Relaxed structures: TaMnGe

In TaMnGe, every Ta atom was replaced by Ti, Zr or Mo. Each began in the structure of TaMnGe, and the atoms and the lattice relaxed within its symmetry.

TaMnGe (P-62m), spin-polarized, relaxed in PBEsol (VASP):
{"group": "P-62m", "cell": {"a": 6.417, "c": 3.531}, "sites": [["Ge", "1a", 0, 0, 0], ["Ge", "2d", "1/3", "2/3", 0.5], ["Mn", "3g", 0, 0.247, 0.5], ["Ta", "3f", 0, 0.5873, 0]]}

ZrMnGe (P-62m), held on the lattice of TaMnGe, spin-polarized, relaxed in PBEsol (VASP):
{"group": "P-62m", "cell": {"a": 6.417, "c": 3.531}, "sites": [["Ge", "1a", 0, 0, 0], ["Ge", "2d", "1/3", "2/3", 0.5], ["Mn", "3g", 0, 0.243, 0.5], ["Zr", "3f", 0, 0.5873, 0]]}
